Relaxed structures: Ga5AlAs6

One point defect at a time was put into Ga5AlAs6: As vacancy (next to 1 Al and 3 Ga); As vacancy (next to 4 Ga). The perfect cell has 24 atoms. Its lattice was held, and the atoms relaxed.

A neutral As vacancy (next to 1 Al and 3 Ga) in Ga5AlAs6 (C222), 24-atom cell, spin-polarized, relaxed in PBE (GPAW):
23
Lattice="-1.823 5.4673 5.7631 1.823 -5.4673 5.7631 7.2871 5.4673 0" pbc="T T T"
As 6.346 3.662 1.441
As 0.795 1.809 1.517
Ga 2.783 1.048 2.823
Al 8.137 2.738 2.88
Ga 4.733 4.969 2.943
Al 6.123 7.848 3.072
As 3.712 2.927 4.237
As 1.875 -0.89 4.259
As 7.284 0.902 4.325
As -0.087 4.394 4.269
Ga 3.811 7.32 5.562
Ga 5.402 1.837 5.694
Ga 1.83 3.66 5.705
Ga 3.624 -1.855 5.837
Ga -1.791 5.432 5.765
Ga 0.292 -0.196 6.011
As 2.753 5.535 7.094
As 4.561 0.027 7.2
As 0.886 1.864 7.214
As 6.327 3.547 7.279
Ga 2.692 0.831 8.64
Ga 4.467 4.577 8.632
As 3.596 2.7 10.076

A neutral As vacancy (next to 4 Ga) in Ga5AlAs6 (C222), 24-atom cell, relaxed in PBE (GPAW):
23
Lattice="-1.823 5.4673 5.7631 1.823 -5.4673 5.7631 7.2871 5.4673 0" pbc="T T T"
As 0.969 2.012 1.348
As 6.431 3.664 1.393
Ga 2.656 0.94 2.815
Al 0.911 -2.734 2.919
Ga 4.746 4.414 3.034
As 1.867 -0.901 4.305
As 7.243 0.901 4.305
As 3.629 2.654 4.349
As -0.016 4.532 4.302
As 5.48 6.402 4.302
Ga 1.841 -5.344 5.735
Ga 7.269 5.344 5.735
Ga 1.833 3.663 5.754
Ga 3.632 7.272 5.754
Ga 3.849 -1.372 5.883
Ga 5.261 1.372 5.883
As 6.318 3.455 7.111
As 0.856 1.803 7.156
As 2.732 5.467 7.217
Al 0.911 -2.734 8.562
Ga 4.631 4.527 8.578
Ga 2.542 1.054 8.797
As 3.658 2.814 10.112
